Relaxed structures: Cu3PS4

The amount of Cr in Cu3PS4 was varied, by putting it in place of one Cu atom (site 1 of 2) in cells of 32 and 16 atoms. In each cell the atoms and the lattice relaxed.

Cu3PS4 (Pmn21), relaxed in HSE06:
{"group": "Pmn2_1", "cell": {"a": 7.294, "b": 6.347, "c": 6.082}, "sites": [["Cu", "2a", 0, 0.8528, 0.0014], ["Cu", "4b", 0.2461, 0.6773, 0.5104], ["P", "2a", 0, 0.1763, 0.4996], ["S", "2a", 0, 0.1819, 0.8391], ["S", "2a", 0, 0.8716, 0.3817], ["S", "4b", 0.2328, 0.3304, 0.3873]]}

Cr substituting for Cu (site 1 of 2) in Cu3PS4 (Pmn21), 8.33% Cr, spin-polarized, relaxed in HSE06:
32
Lattice="0 6.3408 6.1076 0 -6.3345 6.1011 7.3698 -0.0031 -6.1043" pbc="T T T"
S 5.296 -2.138 -0.732
S 3.686 0.816 -0.724
P 3.644 -1.123 -0.01
Cu 5.483 -4.312 0.068
Cu 5.497 2.025 0.074
S 3.681 -1.149 2.06
S 3.688 5.189 2.063
S 0 -0.8 2.341
S 5.652 -4.236 2.35
S 1.718 2.101 2.353
S 5.665 2.089 2.371
P 0 1.15 3.031
Cu 3.681 -5.403 3.061
Cu 1.816 -2.032 3.086
Cu 5.529 -2.044 3.123
Cu 3.689 0.935 3.064
Cu 1.84 4.294 3.126
Cu 5.554 4.305 3.089
S 0 -5.134 5.144
S 0 1.231 5.09
S 2.074 -2.135 5.372
S 5.437 -2.078 5.431
S 3.683 0.819 5.38
S 1.932 4.26 5.434
P 3.725 -1.119 6.095
Cr 0 -1.012 6.096
Cu 0 5.441 6.13
Cu 1.886 -4.309 6.172
Cu 1.873 2.028 6.179
S 0 -0.821 8.529
S 1.704 2.092 8.475
P 0 1.134 9.185

Cr substituting for Cu (site 1 of 2) in Cu3PS4 (Pmn21), 8.33% Cr, spin-polarized, relaxed in PBEsol:
32
Lattice="0 6.2298 6.0162 0 -6.2257 6.0118 7.2276 -0.0021 -6.014" pbc="T T T"
S 5.27 -2.101 -0.736
S 3.61 0.875 -0.733
P 3.574 -1.086 -0.002
Cu 5.392 -4.211 0.064
Cu 5.401 1.994 0.075
S 3.608 -1.104 2.094
S 3.619 5.124 2.096
S 5.481 -4.148 2.295
S 0 -0.859 2.27
S 1.746 2.08 2.298
S 5.498 2.075 2.314
Cu 3.608 -5.274 3.024
Cu 1.781 -2.01 3.047
Cu 3.62 0.954 3.026
P 0 1.111 2.976
Cu 5.446 4.218 3.049
Cu 5.416 -2.024 3.076
Cu 1.812 4.204 3.078
S 0 -5.086 5.124
S 0 1.164 5.072
S 1.958 -2.099 5.279
S 5.378 -2.076 5.324
S 3.617 0.877 5.281
S 1.85 4.151 5.326
P 3.654 -1.084 6.012
Cr 0 -0.995 6.027
Cu 0 5.296 6.031
Cu 1.836 -4.209 6.078
Cu 1.827 1.996 6.089
S 1.73 2.078 8.328
S 0 -0.888 8.365
P 0 1.097 9.048

Cr substituting for Cu (site 1 of 2) in Cu3PS4 (Pmn21), 8.33% Cr, spin-polarized, relaxed in r2SCAN:
32
Lattice="0 6.2869 6.0658 0 -6.2796 6.0582 7.298 -0.0037 -6.062" pbc="T T T"
S 5.274 -2.128 -0.746
S 3.65 0.855 -0.73
P 3.607 -1.1 -0.006
Cu 5.438 -4.259 0.068
Cu 5.449 2.022 0.073
S 3.645 -1.117 2.082
S 3.653 5.166 2.086
S 5.56 -4.192 2.32
S 0 -0.84 2.309
S 1.738 2.092 2.324
S 5.576 2.082 2.337
Cu 3.643 -5.326 3.047
P 0 1.128 3.01
Cu 1.804 -2.029 3.062
Cu 5.467 -2.04 3.1
Cu 3.655 0.957 3.051
Cu 1.83 4.244 3.104
Cu 5.494 4.254 3.066
S 0 -5.115 5.144
S 0 1.197 5.09
S 2.023 -2.124 5.316
S 3.648 0.859 5.332
S 5.414 -2.072 5.375
S 1.883 4.211 5.379
Cu 1.86 -4.256 6.13
P 3.691 -1.096 6.056
Cr 0 -1.025 6.065
Cu 1.849 2.025 6.135
Cu 0 5.362 6.095
S 1.722 2.086 8.399
S 0 -0.861 8.458
P 0 1.113 9.125

Cr substituting for Cu (site 1 of 2) in Cu3PS4 (Pmn21), 16.7% Cr, spin-polarized, relaxed in HSE06:
16
Lattice="0 -0.0118 -6.1294 0 -6.3271 -0.0121 -7.4493 0 0" pbc="T T T"
Cu -5.536 -4.343 -6.062
Cu -1.914 -4.343 -6.062
Cr 0 -0.958 -6.103
S -3.725 -1.155 -4.075
S -5.726 -4.248 -3.775
S -1.723 -4.248 -3.775
S 0 -0.824 -3.665
Cu -3.725 -5.406 -3.065
P 0 -5.177 -3.066
Cu -5.578 -2.046 -3.027
Cu -1.872 -2.046 -3.027
S 0 -5.034 -1.009
S -3.725 -5.512 -0.746
S -5.397 -2.121 -0.72
S -2.052 -2.121 -0.72
P -3.725 -1.13 -0.022

Cr substituting for Cu (site 1 of 2) in Cu3PS4 (Pmn21), 16.7% Cr, spin-polarized, relaxed in PBEsol:
16
Lattice="0 -0.0092 -6.038 0 -6.2193 -0.0095 -7.2969 0 0" pbc="T T T"
Cu -5.44 -4.245 -5.972
Cu -1.857 -4.245 -5.972
Cr 0 -0.972 -6.002
S -3.648 -1.104 -3.946
S -5.539 -4.154 -3.737
S -1.758 -4.154 -3.737
S 0 -0.889 -3.66
Cu -3.648 -5.269 -3.008
P 0 -5.104 -3.028
Cu -5.463 -2.023 -2.979
Cu -1.834 -2.023 -2.979
S 0 -5.017 -0.931
S -3.648 -5.342 -0.751
S -5.347 -2.099 -0.73
S -1.95 -2.099 -0.73
P -3.648 -1.089 -0.01

Cr substituting for Cu (site 1 of 2) in Cu3PS4 (Pmn21), 16.7% Cr, spin-polarized, relaxed in r2SCAN:
16
Lattice="0 -0.0116 -6.0889 0 -6.2771 -0.012 -7.3741 0 0" pbc="T T T"
Cr 0 -0.98 -6.051
Cu -5.487 -4.291 -6.021
Cu -1.887 -4.291 -6.021
S -3.687 -1.122 -4.011
S -5.627 -4.205 -3.765
S -1.747 -4.205 -3.765
S 0 -0.867 -3.655
Cu -3.687 -5.328 -3.038
P 0 -5.147 -3.045
Cu -5.515 -2.044 -3.009
Cu -1.86 -2.044 -3.009
S 0 -5.026 -0.965
S -3.687 -5.424 -0.754
S -5.369 -2.114 -0.735
S -2.005 -2.114 -0.735
P -3.687 -1.108 -0.018
